Relaxed structures: MoN

A uniaxial stress strained MoN along [0001]. Positive strain is tensile. The atoms and the rest of the lattice relaxed, so that the only stress is the imposed one.

MoN (P63/mmc), -1.5% uniaxial strain along [0001], relaxed in PBE (Quantum ESPRESSO):
{"group": "P6_3/mmc", "cell": {"a": 2.867, "c": 5.604}, "sites": [["Mo", "2a", 0, 0, 0], ["N", "2d", "1/3", "2/3", 0.75]]}

MoN (P63/mmc), -3% uniaxial strain along [0001], relaxed in PBE (Quantum ESPRESSO):
{"group": "P6_3/mmc", "cell": {"a": 2.881, "c": 5.519}, "sites": [["Mo", "2a", 0, 0, 0], ["N", "2d", "1/3", "2/3", 0.75]]}

MoN (P63/mmc), -4.5% uniaxial strain along [0001], relaxed in PBE (Quantum ESPRESSO):
{"group": "P6_3/mmc", "cell": {"a": 2.896, "c": 5.433}, "sites": [["Mo", "2a", 0, 0, 0], ["N", "2d", "1/3", "2/3", 0.75]]}

MoN (P63/mmc), -4.5% uniaxial strain along [0001], other dimensions held, relaxed in PBE (Quantum ESPRESSO):
{"group": "P6_3/mmc", "cell": {"a": 2.855, "c": 5.433}, "sites": [["Mo", "2a", 0, 0, 0], ["N", "2d", "1/3", "2/3", 0.75]]}
